Relaxed structures: Fe2InSb

The amount of P in Fe2InSb was varied, by putting it in place of one Sb atom (6-fold site) in cells of 36 and 24 atoms. In each cell the atoms and the lattice relaxed.

P substituting for Sb (6-fold site) in Fe2InSb (P-6m2), 11.1% P, spin-polarized, relaxed in PBEsol (VASP):
{"group": "P-62m", "cell": {"a": 8.987, "c": 8.767}, "sites": [["Fe", "3f", 0, 0.5046, 0], ["Fe", "3g", 0, 0.5015, 0.5], ["Fe", "6j", 0.1564, 0.8421, 0], ["Fe", "6k", 0.1664, 0.8328, 0.5], ["In", "1b", 0, 0, 0.5], ["In", "2d", "1/3", "2/3", 0.5], ["In", "6i", 0, 0.335, 0.2512], ["P", "1a", 0, 0, 0], ["Sb", "2c", "1/3", "2/3", 0], ["Sb", "6i", 0, 0.6682, 0.2541]]}

P substituting for Sb (6-fold site) in Fe2InSb (P-6m2), 16.7% P, spin-polarized, relaxed in PBEsol (VASP):
{"group": "P-6m2", "cell": {"a": 5.174, "c": 17.593}, "sites": [["Fe", "3j", 0.5017, 0.0034, 0], ["Fe", "3k", 0.5016, 0.0031, 0.5], ["Fe", "6n", 0.5006, 0.0011, 0.2501], ["In", "2g", 0, 0, 0.2486], ["In", "2h", "1/3", "2/3", 0.1259], ["In", "2h", "1/3", "2/3", 0.3741], ["P", "1a", 0, 0, 0], ["Sb", "1b", 0, 0, 0.5], ["Sb", "2i", "2/3", "1/3", 0.1274], ["Sb", "2i", "2/3", "1/3", 0.3725]]}
